Triclinic ReSTe from first principles

The starting structure is a calculated one from the Open Quantum Materials Database.

How was it computed?
VASP relaxed the cell in HSE06+D3, with PBE PAW potentials (S, Te_GW, Re), a 450 eV cutoff, Gaussian smearing of 0.02 eV, 25% exact exchange screened at 0.2 1/Å, Pulay mixing, and energies, forces and stresses corrected to twice the k-points along each axis by r2SCAN's change. A copy was also relaxed with r2SCAN+D3(BJ) (our DFT code) and the machine-learned potential PET-MAD-S 1.6+D3(BJ).

Computing times, on virtual CPUs of a shared AMD EPYC server
Method | k-points | One run
HSE06+D3 (VASP) | 2×2×2 | not given
r2SCAN+D3(BJ) (our DFT code) | 4×4×4 | 86 s on 1 CPU
revTPSS (VASP) | 4×4×4 | not given
TASK (VASP) | 4×4×4 | not given
HSEsol (VASP) | 2×2×2 | not given
PET-MAD-S 1.6+D3(BJ) | n/a | under 1 s on 1 CPU
One run is the wall time to compute the 12-atom cell from scratch, at fixed geometry with those k-points, plus any analysis of its bands, orbitals and charges, which differs between methods. Semilocal runs correct the energies, forces and stresses of HSE06+D3 (VASP) for a coarse k-mesh, and a single run's time leaves them out.

Spin-orbit coupling is left out of the properties listed below, though the crystal holds Re and Te. The formation energy's elemental references include the S8 molecule. HSE06+D3 (VASP): In tests on layered crystals, this functional mostly had a layer's own lattice within 1%, but put the layers 2 to 3% too far apart. The HSE06+D3 k-mesh is coarse, which can put its gap about 0.1 eV off.

What does the calculation predict?
Property | HSE06+D3 | r2SCAN+D3(BJ) | PET-MAD-S 1.6+D3(BJ)
Band gap (eV) | 1.30 | 0.85 | n/a
Formation energy (eV/atom) | n/a | −0.437 | −0.429
Volume per atom (Å³) | 21.80 | 21.99 | 21.76
Bulk modulus (GPa) | n/a | n/a | 48
Harmonic-mean hole mass (m_e) | n/a | 0.69 | n/a

In HSE06+D3 the gap is indirect.

What is known of its stability?
At 0 K, rVV10 in our DFT code finds no imaginary vibration at the zone centre.

Where are the atoms?
The crystal is triclinic, P-1 (No. 2), with a = 6.638 Å, b = 6.803 Å, c = 6.869 Å, α = 90.3°, β = 118.2°, γ = 104.7°. Its sites are S 2i (0.229, 0.265, 0.093), 2i (0.761, 0.230, 0.139); Te 2i (0.254, 0.215, 0.626), 2i (0.275, 0.765, 0.402); Re 2i (0.009, 0.006, 0.198), 2i (0.430, 0.013, 0.171).